Relaxed structures from a DFT study of interstitial P in Ge (Fd-3m)

They can include metastable forms and reference structures, such as a clean host or a free molecule. Learned potentials proposed many of the starting structures, and made any amorphous part.

A periodic cell (Ge128P, charge +1), relaxed in r2SCAN:
129
Lattice="11.353 -11.353 0 11.353 0 11.353 0 -11.353 11.353" pbc="T T T"
Ge 7.822 -6.366 2.123
Ge 4.968 -3.534 2.127
Ge 2.135 -0.713 2.13
Ge 10.624 -9.237 2.17
Ge 12.056 -13.481 3.541
Ge 6.327 -7.724 3.477
Ge 3.533 -4.939 3.534
Ge 9.186 -10.669 3.604
Ge 7.861 -8.967 4.867
Ge 10.725 -6.306 4.945
Ge 10.649 -12.083 4.996
Ge 13.484 -9.236 4.971
Ge 4.954 -6.336 4.961
Ge 2.122 -3.538 4.969
Ge 7.808 -3.539 4.973
Ge 4.97 -0.712 4.974
Ge 3.455 -7.715 6.327
Ge 12.084 -16.341 6.378
Ge 9.338 -13.652 6.362
Ge 14.901 -13.482 6.388
Ge 6.488 -11.386 6.438
Ge 12.07 -10.651 6.395
Ge 9.336 -7.679 6.376
Ge 6.388 -4.949 6.396
P 6.95 -9.287 6.998
Ge 10.716 -14.981 7.844
Ge 13.486 -12.07 7.814
Ge 10.633 -9.231 7.784
Ge 16.322 -9.236 7.812
Ge 2.108 -6.366 7.829
Ge 13.476 -6.408 7.806
Ge 7.816 -6.349 7.822
Ge 4.962 -3.543 7.816
Ge 10.651 -3.529 7.811
Ge 7.803 -0.709 7.816
Ge 4.812 -8.967 7.875
Ge 7.985 -12.429 7.956
Ge 12.069 -19.174 9.234
Ge 9.241 -16.358 9.247
Ge 14.894 -16.303 9.24
Ge 12.066 -13.478 9.238
Ge 17.738 -13.48 9.233
Ge 3.576 -10.668 9.203
Ge 9.193 -10.656 9.192
Ge 14.898 -10.647 9.231
Ge 12.046 -7.82 9.22
Ge 9.233 -4.935 9.239
Ge 6.371 -13.634 9.317
Ge 6.364 -7.687 9.333
Ge 4.999 -12.076 10.639
Ge 16.318 -12.066 10.65
Ge 10.636 -12.049 10.637
Ge 2.148 -9.235 10.645
Ge 7.779 -9.234 10.629
Ge 13.473 -9.231 10.642
Ge 10.639 -6.388 10.636
Ge 13.486 -3.553 10.64
Ge 10.659 -17.768 10.67
Ge 7.837 -14.972 10.714
Ge 13.477 -14.893 10.66
Ge 19.16 -9.232 10.654
Ge 16.326 -6.399 10.653
Ge 4.938 -6.312 10.729
Ge 7.808 -3.53 10.661
Ge 10.651 -0.704 10.657
Ge 3.549 -13.479 12.05
Ge 9.22 -7.822 12.038
Ge 12.062 -21.994 12.08
Ge 9.222 -19.175 12.081
Ge 14.9 -19.16 12.077
Ge 6.376 -16.339 12.089
Ge 12.066 -16.324 12.072
Ge 17.758 -16.294 12.097
Ge 9.236 -13.477 12.067
Ge 14.904 -13.479 12.074
Ge 20.586 -13.475 12.077
Ge 6.392 -10.65 12.07
Ge 12.063 -10.651 12.063
Ge 17.739 -10.653 12.066
Ge 14.884 -7.804 12.056
Ge 12.06 -4.969 12.053
Ge 13.475 -17.756 13.486
Ge 10.654 -14.892 13.483
Ge 16.306 -14.921 13.485
Ge 7.811 -12.07 13.487
Ge 13.485 -12.061 13.492
Ge 19.146 -12.071 13.497
Ge 4.966 -9.236 13.484
Ge 10.636 -9.233 13.47
Ge 16.314 -9.222 13.461
Ge 7.808 -6.413 13.472
Ge 13.479 -6.38 13.48
Ge 10.645 -3.559 13.483
Ge 14.903 -22.005 14.904
Ge 12.068 -19.163 14.912
Ge 17.741 -19.173 14.898
Ge 20.588 -16.356 14.883
Ge 9.232 -16.297 14.903
Ge 14.9 -16.345 14.906
Ge 17.758 -13.551 14.878
Ge 6.388 -13.478 14.905
Ge 12.067 -13.477 14.91
Ge 9.227 -10.646 14.9
Ge 14.892 -10.606 14.9
Ge 12.05 -7.807 14.879
Ge 16.223 -12.196 16.227
Ge 16.321 -17.765 16.322
Ge 19.167 -14.967 16.317
Ge 13.484 -14.914 16.312
Ge 10.642 -12.063 16.324
Ge 7.809 -9.233 16.322
Ge 13.448 -9.221 16.317
Ge 10.65 -6.401 16.323
Ge 17.742 -22 17.743
Ge 14.901 -19.174 17.744
Ge 20.583 -19.172 17.74
Ge 17.746 -16.365 17.746
Ge 9.223 -13.473 17.746
Ge 12.054 -10.647 17.745
Ge 12.095 -16.287 17.761
Ge 14.879 -13.546 17.768
Ge 13.485 -12.069 19.149
Ge 19.172 -17.765 19.174
Ge 16.32 -14.964 19.167
Ge 10.643 -9.23 19.17
Ge 20.579 -22.002 20.588
Ge 17.739 -19.171 20.585
Ge 14.886 -16.354 20.588
Ge 12.069 -13.475 20.586

A periodic cell (Ge54P, atomic moments summing to 0.5 μB), relaxed in r2SCAN:
55
Lattice="8.5147 -8.5147 0 8.5147 0 8.5147 0 -8.5147 8.5147" pbc="T T T"
Ge 7.828 -6.377 2.112
Ge 5.006 -3.53 2.099
Ge 2.147 -0.704 2.11
Ge 9.273 -10.663 3.535
Ge 6.432 -7.812 3.54
Ge 3.632 -4.97 3.537
Ge 7.844 -9.265 4.918
Ge 2.167 -3.584 4.932
Ge 7.822 -3.522 4.929
Ge 5.025 -6.39 4.966
Ge 10.657 -6.375 4.958
Ge 4.986 -0.698 4.95
Ge 9.288 -7.904 6.31
Ge 9.25 -13.474 6.385
Ge 12.117 -10.687 6.357
Ge 6.405 -10.628 6.38
Ge 3.562 -7.8 6.363
Ge 6.455 -4.962 6.368
Ge 7.845 -6.483 7.679
Ge 10.669 -3.458 7.745
Ge 7.831 -12.047 7.784
Ge 10.709 -9.268 7.767
Ge 4.988 -9.211 7.768
Ge 2.156 -6.381 7.79
Ge 13.503 -6.368 7.782
Ge 5.011 -3.587 7.796
Ge 7.811 -0.669 7.781
Ge 9.733 -5.31 8.916
Ge 9.245 -16.31 9.217
Ge 6.416 -13.472 9.208
Ge 12.074 -13.474 9.233
Ge 3.579 -10.62 9.22
Ge 9.252 -10.63 9.209
Ge 14.86 -10.574 9.179
Ge 12.19 -7.897 9.188
Ge 6.375 -7.793 9.209
P 7.808 -5.373 10.035
Ge 10.66 -12.043 10.632
Ge 7.829 -9.195 10.595
Ge 13.523 -9.238 10.647
Ge 10.884 -6.519 10.627
Ge 4.957 -6.369 10.658
Ge 16.042 -11.808 10.832
Ge 6.415 -10.608 12.035
Ge 9.208 -7.708 11.992
Ge 12.066 -16.311 12.07
Ge 9.244 -13.469 12.055
Ge 12.042 -10.602 12.074
Ge 14.751 -13.415 12.213
Ge 10.612 -9.156 13.431
Ge 7.802 -6.317 13.458
Ge 13.379 -11.997 13.573
Ge 14.924 -16.283 14.87
Ge 12.039 -13.463 14.925
Ge 9.211 -10.592 14.868

A periodic cell (Ge54P, atomic moments summing to 0.6 μB), relaxed in r2SCAN:
55
Lattice="8.5147 -8.5147 0 8.5147 0 8.5147 0 -8.5147 8.5147" pbc="T T T"
Ge 7.827 -6.394 2.123
Ge 4.984 -3.554 2.127
Ge 2.147 -0.716 2.116
Ge 9.228 -10.643 3.536
Ge 6.41 -7.794 3.578
Ge 3.562 -4.971 3.551
Ge 7.871 -3.563 4.935
Ge 2.137 -3.543 4.942
Ge 7.831 -9.223 4.972
Ge 4.987 -6.384 4.965
Ge 10.704 -6.427 4.978
Ge 4.996 -0.738 4.974
Ge 6.516 -5.024 6.31
Ge 9.214 -13.445 6.375
Ge 12.098 -10.69 6.373
Ge 6.38 -10.642 6.373
Ge 9.3 -7.864 6.411
Ge 3.559 -7.767 6.418
Ge 5.115 -3.572 7.659
Ge 7.78 -12.056 7.796
Ge 10.713 -9.297 7.847
Ge 4.972 -9.223 7.796
Ge 2.098 -6.377 7.765
Ge 7.873 -6.43 7.783
Ge 13.5 -6.409 7.811
Ge 10.664 -3.556 7.797
Ge 7.838 -0.707 7.774
Ge 3.874 -5.322 8.983
Ge 9.244 -16.319 9.226
Ge 6.399 -13.491 9.234
Ge 3.567 -10.65 9.225
Ge 9.106 -10.559 9.216
Ge 14.942 -10.62 9.202
Ge 6.445 -7.85 9.205
Ge 9.244 -4.977 9.221
Ge 12.087 -7.818 9.256
P 12.342 -11.796 9.925
Ge 5.084 -6.521 10.648
Ge 10.656 -6.391 10.64
Ge 7.819 -3.544 10.606
Ge 7.786 -9.192 10.658
Ge 13.524 -9.206 10.666
Ge 10.308 -11.762 10.882
Ge 14.863 -13.434 12.019
Ge 12.1 -16.363 12.068
Ge 9.263 -13.546 12.096
Ge 6.416 -10.664 12.07
Ge 9.203 -7.76 12.08
Ge 12.059 -10.516 12.204
Ge 13.457 -12.052 13.483
Ge 7.774 -6.331 13.457
Ge 10.615 -9.111 13.553
Ge 14.927 -16.315 14.891
Ge 12.09 -13.496 14.92
Ge 9.252 -10.646 14.899

A periodic cell (Ge54P, atomic moments summing to 0.5 μB), relaxed in r2SCAN:
55
Lattice="8.5147 -8.5147 0 8.5147 0 8.5147 0 -8.5147 8.5147" pbc="T T T"
Ge 7.82 -6.404 2.15
Ge 5.013 -3.536 2.106
Ge 2.165 -0.722 2.117
Ge 9.337 -10.68 3.504
Ge 3.607 -4.977 3.529
Ge 6.4 -7.849 3.56
Ge 7.908 -9.277 4.87
Ge 5.021 -6.382 4.963
Ge 10.581 -6.429 5.004
Ge 2.191 -3.585 4.959
Ge 7.802 -3.551 4.981
Ge 4.951 -0.703 4.983
Ge 6.756 -11.159 6.016
Ge 9.371 -13.613 6.38
Ge 12.06 -10.646 6.411
Ge 3.54 -7.764 6.351
Ge 9.163 -7.837 6.45
Ge 6.388 -4.955 6.432
P 6.809 -9.553 7.544
Ge 7.987 -12.278 7.787
Ge 10.625 -9.242 7.821
Ge 2.195 -6.443 7.837
Ge 13.475 -6.409 7.818
Ge 4.955 -3.545 7.831
Ge 10.639 -3.547 7.826
Ge 7.803 -0.714 7.824
Ge 7.775 -6.368 7.869
Ge 4.75 -8.882 8.069
Ge 9.239 -16.338 9.247
Ge 6.404 -13.513 9.225
Ge 3.561 -10.646 9.235
Ge 9.146 -10.623 9.216
Ge 12.046 -7.817 9.243
Ge 12.039 -13.45 9.274
Ge 14.905 -10.652 9.253
Ge 9.222 -4.961 9.272
Ge 6.316 -7.59 9.454
Ge 10.592 -12.035 10.64
Ge 13.473 -9.232 10.644
Ge 7.747 -9.191 10.659
Ge 10.643 -6.392 10.666
Ge 7.805 -3.549 10.678
Ge 4.909 -6.232 10.808
Ge 12.036 -16.311 12.105
Ge 9.228 -13.484 12.093
Ge 6.382 -10.634 12.099
Ge 12.022 -10.616 12.067
Ge 9.206 -7.812 12.082
Ge 14.887 -13.424 12.155
Ge 13.357 -12.094 13.473
Ge 10.618 -9.224 13.502
Ge 7.804 -6.388 13.5
Ge 14.903 -16.328 14.921
Ge 12.019 -13.524 14.948
Ge 9.217 -10.648 14.931

A periodic cell (Ge54P, charge +1), relaxed in HSE06:
55
Lattice="8.5147 -8.5147 0 8.5147 0 8.5147 0 -8.5147 8.5147" pbc="T T T"
Ge 4.99 -3.518 2.083
Ge 7.813 -6.404 2.152
Ge 2.101 -0.727 2.169
Ge 6.328 -7.785 3.531
Ge 3.553 -4.933 3.5
Ge 9.196 -10.708 3.615
Ge 4.973 -6.318 4.937
Ge 10.653 -6.326 4.921
Ge 7.796 -3.526 4.945
Ge 7.815 -9.095 4.952
Ge 2.149 -3.585 4.988
Ge 4.947 -0.709 4.953
Ge 6.62 -11.32 6.203
Ge 3.487 -7.719 6.288
Ge 9.352 -13.667 6.357
Ge 12.056 -10.638 6.387
Ge 9.291 -7.687 6.397
Ge 6.384 -4.927 6.391
P 6.928 -9.379 7.205
Ge 8.01 -12.382 7.843
Ge 10.627 -9.215 7.769
Ge 13.476 -6.416 7.79
Ge 7.799 -6.322 7.816
Ge 4.951 -3.536 7.801
Ge 10.643 -3.513 7.795
Ge 7.798 -0.714 7.802
Ge 4.797 -8.898 7.888
Ge 2.171 -6.457 7.85
Ge 9.151 -10.617 9.146
Ge 6.369 -13.548 9.247
Ge 12.042 -13.45 9.234
Ge 3.561 -10.606 9.205
Ge 14.886 -10.638 9.225
Ge 12.027 -7.8 9.214
Ge 9.227 -4.92 9.244
Ge 9.21 -16.352 9.254
Ge 6.353 -7.64 9.34
Ge 10.595 -12.018 10.581
Ge 7.75 -9.212 10.601
Ge 13.463 -9.209 10.607
Ge 10.629 -6.37 10.631
Ge 7.773 -3.538 10.647
Ge 4.908 -6.299 10.713
Ge 9.219 -13.439 12.043
Ge 12.009 -10.593 12.013
Ge 9.195 -7.815 12.016
Ge 12.044 -16.314 12.074
Ge 14.902 -13.49 12.073
Ge 6.375 -10.625 12.058
Ge 13.365 -12.125 13.347
Ge 10.599 -9.214 13.452
Ge 7.794 -6.424 13.463
Ge 14.893 -16.342 14.897
Ge 12.053 -13.484 14.938
Ge 9.211 -10.634 14.896

A periodic cell (Ge54P, net moment 1 μB), relaxed in HSE06:
55
Lattice="8.5147 -8.5147 0 8.5147 0 8.5147 0 -8.5147 8.5147" pbc="T T T"
Ge 7.791 -6.412 2.096
Ge 4.962 -3.579 2.122
Ge 2.127 -0.734 2.128
Ge 3.544 -4.998 3.55
Ge 9.226 -10.679 3.55
Ge 6.366 -7.814 3.557
Ge 7.803 -9.243 4.937
Ge 10.637 -6.4 4.935
Ge 4.965 -6.396 4.974
Ge 2.128 -3.581 4.963
Ge 7.783 -3.575 4.973
Ge 4.966 -0.739 4.964
Ge 9.242 -13.534 6.389
Ge 12.055 -10.668 6.385
Ge 6.407 -10.618 6.409
Ge 3.578 -7.79 6.447
Ge 9.213 -7.815 6.369
Ge 6.374 -4.985 6.419
Ge 7.768 -12.107 7.73
Ge 13.485 -6.381 7.734
Ge 4.973 -9.241 7.833
Ge 10.625 -9.243 7.773
Ge 2.156 -6.377 7.849
Ge 7.803 -6.413 7.809
Ge 4.95 -3.561 7.815
Ge 10.636 -3.585 7.821
Ge 7.773 -0.753 7.838
Ge 9.107 -10.664 9.103
Ge 12.053 -7.741 9.116
Ge 9.228 -16.349 9.223
Ge 6.371 -13.501 9.203
Ge 3.543 -10.672 9.234
Ge 12.071 -13.464 9.291
Ge 14.879 -10.684 9.269
Ge 6.39 -7.822 9.257
Ge 9.226 -5.009 9.252
Ge 10.449 -12.073 10.507
Ge 13.471 -9.104 10.526
Ge 7.807 -9.266 10.633
Ge 10.653 -6.431 10.637
Ge 4.988 -6.396 10.679
Ge 7.803 -3.602 10.669
P 13.187 -11.694 11.641
Ge 11.509 -10.166 11.65
Ge 12.068 -16.345 12.067
Ge 15.072 -13.672 12.132
Ge 9.194 -13.495 12.067
Ge 6.379 -10.672 12.065
Ge 9.305 -7.926 12.067
Ge 7.94 -6.549 13.484
Ge 10.625 -9.232 13.64
Ge 13.756 -12.321 13.685
Ge 14.916 -16.361 14.903
Ge 12.03 -13.507 14.899
Ge 9.181 -10.702 14.956

A periodic cell (Ge54P, charge -1), relaxed in HSE06:
55
Lattice="8.5147 -8.5147 0 8.5147 0 8.5147 0 -8.5147 8.5147" pbc="T T T"
Ge 7.818 -6.385 2.081
Ge 4.977 -3.56 2.115
Ge 2.124 -0.704 2.11
Ge 9.261 -10.66 3.562
Ge 6.375 -7.752 3.554
Ge 3.555 -4.973 3.557
Ge 7.822 -9.2 4.915
Ge 10.665 -6.361 4.904
Ge 4.968 -6.367 5.003
Ge 2.145 -3.565 4.992
Ge 7.793 -3.556 4.988
Ge 4.981 -0.721 4.978
Ge 6.396 -10.596 6.345
Ge 9.237 -7.768 6.346
Ge 9.225 -13.541 6.372
Ge 12.072 -10.645 6.413
Ge 3.557 -7.806 6.425
Ge 6.382 -4.957 6.448
Ge 7.747 -12.084 7.683
Ge 13.508 -6.337 7.684
Ge 4.98 -9.239 7.807
Ge 10.63 -9.198 7.773
Ge 2.113 -6.414 7.83
Ge 7.816 -6.405 7.818
Ge 10.666 -3.571 7.79
Ge 4.929 -3.569 7.854
Ge 7.614 -0.911 7.996
Ge 9.088 -10.646 9.061
Ge 12.058 -7.648 9.075
Ge 9.165 -16.393 9.181
Ge 6.384 -13.481 9.188
Ge 3.548 -10.654 9.229
Ge 6.386 -7.829 9.247
Ge 9.264 -4.989 9.233
Ge 12.016 -13.498 9.277
Ge 14.641 -10.853 9.619
Ge 10.44 -12.031 10.48
Ge 7.814 -9.261 10.612
Ge 13.393 -8.978 10.556
Ge 10.662 -6.403 10.635
Ge 4.99 -6.377 10.667
Ge 7.864 -3.648 10.723
P 13.113 -11.936 11.529
Ge 11.608 -10.221 11.661
Ge 9.357 -7.966 12.05
Ge 12.084 -16.342 12.058
Ge 15.133 -13.748 12.146
Ge 9.2 -13.456 12.05
Ge 6.39 -10.655 12.069
Ge 7.968 -6.637 13.51
Ge 13.805 -12.304 13.576
Ge 10.643 -9.309 13.63
Ge 12.083 -13.454 14.838
Ge 14.945 -16.409 14.97
Ge 9.144 -10.673 15.017

A periodic cell (Ge54P, charge -3), relaxed in HSE06:
55
Lattice="8.5147 -8.5147 0 8.5147 0 8.5147 0 -8.5147 8.5147" pbc="T T T"
Ge 4.922 -3.517 2.025
Ge 2.136 -0.706 2.072
Ge 7.839 -6.289 2.194
Ge 9.197 -10.619 3.507
Ge 6.364 -7.791 3.526
Ge 3.536 -4.94 3.494
Ge 4.947 -6.355 4.944
Ge 10.679 -6.283 4.949
Ge 2.109 -3.527 4.924
Ge 7.837 -3.432 4.894
Ge 7.788 -9.207 4.959
Ge 4.993 -0.589 4.973
Ge 9.17 -13.5 6.341
Ge 6.332 -10.66 6.336
Ge 12.077 -10.595 6.346
Ge 3.49 -7.819 6.31
Ge 9.244 -7.752 6.336
Ge 6.412 -4.895 6.307
Ge 10.603 -3.48 7.559
Ge 7.798 -6.341 7.75
Ge 7.775 -12.062 7.766
Ge 4.938 -9.202 7.753
Ge 10.646 -9.194 7.771
Ge 2.097 -6.385 7.763
Ge 4.975 -3.51 7.763
Ge 15.766 -8.662 8.225
Ge 14.016 -6.936 8.237
Ge 3.474 -10.662 9.117
Ge 9.258 -4.874 9.114
Ge 12.043 -13.453 9.184
Ge 9.202 -10.619 9.19
Ge 6.385 -7.786 9.173
Ge 9.213 -16.252 9.294
Ge 6.388 -13.461 9.262
Ge 14.849 -10.636 9.295
Ge 12.043 -7.829 9.284
Ge 10.632 -6.322 10.536
Ge 10.615 -12.045 10.618
Ge 7.795 -9.203 10.62
Ge 4.953 -6.367 10.589
Ge 7.796 -3.571 10.603
Ge 13.381 -9.287 10.724
Ge 12.027 -16.291 12.031
Ge 6.291 -10.642 11.99
Ge 9.267 -7.72 11.973
Ge 14.879 -13.474 12.062
Ge 9.215 -13.435 12.107
Ge 12.019 -10.673 12.117
Ge 10.559 -9.258 13.41
Ge 13.375 -12.127 13.497
Ge 7.726 -6.464 13.471
Ge 7.298 -8.744 14.372
P 13.711 -15.237 14.556
Ge 12.127 -13.592 15.047
Ge 9.05 -10.459 14.967

A periodic cell (Ge54P, charge -2, net moment 1 μB), relaxed in HSE06:
55
Lattice="8.5147 -8.5147 0 8.5147 0 8.5147 0 -8.5147 8.5147" pbc="T T T"
Ge 4.916 -3.525 2.037
Ge 2.122 -0.718 2.072
Ge 7.833 -6.294 2.204
Ge 9.197 -10.62 3.521
Ge 6.355 -7.788 3.533
Ge 3.53 -4.942 3.506
Ge 4.937 -6.359 4.947
Ge 10.65 -6.3 4.931
Ge 2.109 -3.526 4.93
Ge 7.819 -3.447 4.932
Ge 4.949 -0.592 4.942
Ge 7.774 -9.212 4.954
Ge 6.327 -10.658 6.344
Ge 3.494 -7.811 6.334
Ge 9.226 -7.761 6.335
Ge 6.393 -4.915 6.326
Ge 9.173 -13.477 6.366
Ge 12.061 -10.589 6.36
Ge 10.62 -3.521 7.583
Ge 7.772 -12.045 7.782
Ge 4.93 -9.211 7.764
Ge 10.63 -9.188 7.777
Ge 2.098 -6.374 7.769
Ge 7.796 -6.348 7.757
Ge 4.968 -3.508 7.76
Ge 15.861 -8.734 8.168
Ge 14.092 -6.981 8.245
Ge 3.474 -10.67 9.129
Ge 9.25 -4.891 9.129
Ge 12.038 -13.441 9.183
Ge 9.197 -10.611 9.206
Ge 6.368 -7.781 9.171
Ge 9.227 -16.235 9.302
Ge 6.399 -13.463 9.265
Ge 14.841 -10.634 9.282
Ge 12.058 -7.83 9.264
Ge 10.638 -6.328 10.541
Ge 10.616 -12.037 10.624
Ge 7.778 -9.188 10.615
Ge 4.944 -6.359 10.582
Ge 7.807 -3.545 10.589
Ge 13.384 -9.279 10.72
Ge 12.002 -16.278 12.001
Ge 14.866 -13.434 12.016
Ge 6.309 -10.645 11.995
Ge 9.26 -7.735 11.985
Ge 9.209 -13.419 12.108
Ge 12.005 -10.655 12.126
Ge 7.728 -6.381 13.44
Ge 13.38 -12.112 13.48
Ge 10.55 -9.249 13.458
Ge 7.317 -8.731 14.28
P 13.792 -15.237 14.537
Ge 12.13 -13.617 15.009
Ge 9.058 -10.497 15.01

A periodic cell (Ge54P, charge +1), relaxed in DD-RSH-CAM:
55
Lattice="8.5147 -8.5147 0 8.5147 0 8.5147 0 -8.5147 8.5147" pbc="T T T"
Ge 4.991 -3.515 2.081
Ge 7.813 -6.405 2.154
Ge 2.098 -0.735 2.17
Ge 6.326 -7.788 3.532
Ge 3.554 -4.93 3.497
Ge 9.193 -10.711 3.62
Ge 4.975 -6.314 4.934
Ge 10.654 -6.324 4.917
Ge 7.796 -3.527 4.945
Ge 7.812 -9.098 4.955
Ge 2.149 -3.587 4.989
Ge 4.946 -0.709 4.953
Ge 6.624 -11.317 6.202
Ge 3.489 -7.721 6.28
Ge 9.358 -13.673 6.358
Ge 12.056 -10.639 6.387
Ge 9.292 -7.686 6.396
Ge 6.386 -4.927 6.393
P 6.943 -9.373 7.216
Ge 8.013 -12.384 7.846
Ge 10.626 -9.216 7.768
Ge 13.477 -6.417 7.79
Ge 7.801 -6.322 7.817
Ge 4.951 -3.536 7.801
Ge 10.643 -3.513 7.795
Ge 7.798 -0.714 7.801
Ge 4.801 -8.901 7.882
Ge 2.177 -6.466 7.854
Ge 9.147 -10.614 9.144
Ge 6.367 -13.549 9.249
Ge 12.041 -13.449 9.234
Ge 3.563 -10.605 9.201
Ge 14.887 -10.638 9.224
Ge 12.025 -7.801 9.213
Ge 9.228 -4.918 9.247
Ge 9.209 -16.355 9.257
Ge 6.354 -7.638 9.342
Ge 10.592 -12.015 10.577
Ge 7.748 -9.214 10.601
Ge 13.463 -9.209 10.604
Ge 10.629 -6.371 10.632
Ge 7.773 -3.537 10.647
Ge 4.905 -6.296 10.716
Ge 9.219 -13.436 12.041
Ge 12.005 -10.589 12.009
Ge 9.192 -7.815 12.015
Ge 12.042 -16.318 12.072
Ge 14.902 -13.485 12.077
Ge 6.374 -10.625 12.06
Ge 13.359 -12.118 13.348
Ge 10.595 -9.215 13.451
Ge 7.793 -6.423 13.463
Ge 14.893 -16.342 14.896
Ge 12.053 -13.484 14.94
Ge 9.21 -10.635 14.897

A periodic cell (Ge54P, net moment 1 μB), relaxed in DD-RSH-CAM:
55
Lattice="8.5147 -8.5147 0 8.5147 0 8.5147 0 -8.5147 8.5147" pbc="T T T"
Ge 7.792 -6.413 2.096
Ge 4.963 -3.58 2.121
Ge 2.126 -0.733 2.128
Ge 9.227 -10.68 3.549
Ge 3.542 -4.998 3.549
Ge 6.367 -7.814 3.559
Ge 7.806 -9.243 4.935
Ge 10.637 -6.402 4.934
Ge 4.965 -6.394 4.974
Ge 2.128 -3.581 4.964
Ge 7.78 -3.576 4.972
Ge 4.967 -0.739 4.965
Ge 9.241 -13.534 6.388
Ge 12.055 -10.668 6.386
Ge 6.402 -10.61 6.406
Ge 9.213 -7.815 6.37
Ge 6.375 -4.985 6.421
Ge 3.582 -7.785 6.452
Ge 7.762 -12.107 7.724
Ge 13.484 -6.377 7.73
Ge 4.972 -9.24 7.837
Ge 10.625 -9.244 7.774
Ge 7.804 -6.413 7.81
Ge 4.949 -3.561 7.814
Ge 10.634 -3.584 7.825
Ge 7.771 -0.752 7.839
Ge 2.156 -6.373 7.851
Ge 9.105 -10.666 9.101
Ge 12.054 -7.743 9.115
Ge 9.229 -16.349 9.221
Ge 6.371 -13.502 9.203
Ge 3.542 -10.672 9.237
Ge 12.073 -13.463 9.293
Ge 14.88 -10.687 9.269
Ge 6.391 -7.821 9.26
Ge 9.226 -5.012 9.254
Ge 10.45 -12.076 10.508
Ge 13.476 -9.107 10.529
Ge 7.809 -9.266 10.634
Ge 10.654 -6.435 10.638
Ge 4.988 -6.395 10.68
Ge 7.803 -3.602 10.668
P 13.189 -11.696 11.623
Ge 11.505 -10.162 11.65
Ge 12.069 -16.347 12.066
Ge 15.071 -13.67 12.13
Ge 9.193 -13.497 12.069
Ge 6.379 -10.671 12.063
Ge 9.313 -7.935 12.069
Ge 7.943 -6.553 13.482
Ge 13.749 -12.312 13.679
Ge 10.632 -9.237 13.654
Ge 14.916 -16.36 14.902
Ge 12.023 -13.502 14.896
Ge 9.177 -10.706 14.96

A periodic cell (Ge54P, charge -1), relaxed in DD-RSH-CAM:
55
Lattice="8.5147 -8.5147 0 8.5147 0 8.5147 0 -8.5147 8.5147" pbc="T T T"
Ge 7.821 -6.386 2.079
Ge 4.977 -3.56 2.116
Ge 2.123 -0.701 2.108
Ge 9.264 -10.659 3.561
Ge 6.378 -7.75 3.555
Ge 3.555 -4.973 3.557
Ge 7.826 -9.198 4.913
Ge 10.667 -6.362 4.902
Ge 4.97 -6.365 5.004
Ge 2.146 -3.565 4.994
Ge 7.793 -3.555 4.989
Ge 4.982 -0.719 4.978
Ge 6.391 -10.584 6.342
Ge 9.24 -7.767 6.348
Ge 9.222 -13.541 6.369
Ge 12.073 -10.643 6.414
Ge 3.558 -7.802 6.428
Ge 6.383 -4.956 6.45
Ge 7.739 -12.085 7.675
Ge 13.51 -6.329 7.676
Ge 4.978 -9.235 7.812
Ge 10.631 -9.199 7.775
Ge 2.108 -6.413 7.83
Ge 7.815 -6.406 7.819
Ge 10.665 -3.57 7.791
Ge 4.93 -3.567 7.852
Ge 7.601 -0.919 8.005
Ge 9.085 -10.648 9.057
Ge 12.059 -7.644 9.07
Ge 9.16 -16.399 9.174
Ge 6.384 -13.481 9.188
Ge 3.547 -10.654 9.231
Ge 9.264 -4.99 9.232
Ge 12.016 -13.5 9.274
Ge 6.387 -7.828 9.25
Ge 14.641 -10.855 9.62
Ge 10.44 -12.034 10.479
Ge 7.816 -9.261 10.613
Ge 13.396 -8.976 10.556
Ge 10.662 -6.404 10.636
Ge 4.99 -6.374 10.666
Ge 7.865 -3.648 10.723
P 13.112 -11.942 11.517
Ge 11.605 -10.218 11.663
Ge 12.085 -16.342 12.056
Ge 15.135 -13.75 12.146
Ge 9.201 -13.457 12.051
Ge 6.391 -10.654 12.069
Ge 9.369 -7.978 12.052
Ge 7.973 -6.647 13.509
Ge 13.802 -12.297 13.573
Ge 10.648 -9.32 13.646
Ge 12.077 -13.446 14.832
Ge 14.946 -16.412 14.974
Ge 9.135 -10.673 15.026

A periodic cell (Ge54P, charge -3), relaxed in DD-RSH-CAM:
55
Lattice="8.5147 -8.5147 0 8.5147 0 8.5147 0 -8.5147 8.5147" pbc="T T T"
Ge 4.918 -3.516 2.024
Ge 2.138 -0.709 2.072
Ge 7.838 -6.287 2.19
Ge 9.197 -10.62 3.507
Ge 6.364 -7.791 3.521
Ge 3.535 -4.939 3.496
Ge 4.948 -6.356 4.942
Ge 2.107 -3.527 4.927
Ge 7.839 -3.425 4.899
Ge 7.788 -9.206 4.959
Ge 10.685 -6.277 4.955
Ge 4.99 -0.587 4.971
Ge 9.168 -13.501 6.34
Ge 6.33 -10.66 6.333
Ge 12.078 -10.595 6.345
Ge 3.489 -7.821 6.307
Ge 9.245 -7.75 6.333
Ge 6.414 -4.895 6.305
Ge 10.606 -3.482 7.557
Ge 7.799 -6.341 7.749
Ge 7.775 -12.059 7.764
Ge 4.938 -9.201 7.752
Ge 10.644 -9.193 7.769
Ge 2.098 -6.384 7.76
Ge 4.977 -3.511 7.76
Ge 15.772 -8.669 8.226
Ge 14.018 -6.938 8.23
Ge 3.473 -10.662 9.113
Ge 9.258 -4.871 9.11
Ge 12.044 -13.453 9.183
Ge 9.201 -10.617 9.193
Ge 6.385 -7.786 9.173
Ge 9.22 -16.253 9.293
Ge 6.384 -13.456 9.257
Ge 14.851 -10.644 9.295
Ge 12.039 -7.826 9.281
Ge 10.63 -6.316 10.534
Ge 10.615 -12.046 10.618
Ge 7.793 -9.2 10.624
Ge 4.952 -6.367 10.589
Ge 7.798 -3.575 10.603
Ge 13.38 -9.289 10.721
Ge 12.023 -16.289 12.031
Ge 6.289 -10.641 11.992
Ge 9.266 -7.717 11.976
Ge 14.876 -13.471 12.063
Ge 9.215 -13.433 12.112
Ge 12.017 -10.675 12.122
Ge 10.553 -9.261 13.415
Ge 13.371 -12.133 13.504
Ge 7.721 -6.462 13.472
Ge 7.3 -8.748 14.366
P 13.716 -15.241 14.544
Ge 9.048 -10.456 14.985
Ge 12.135 -13.6 15.066
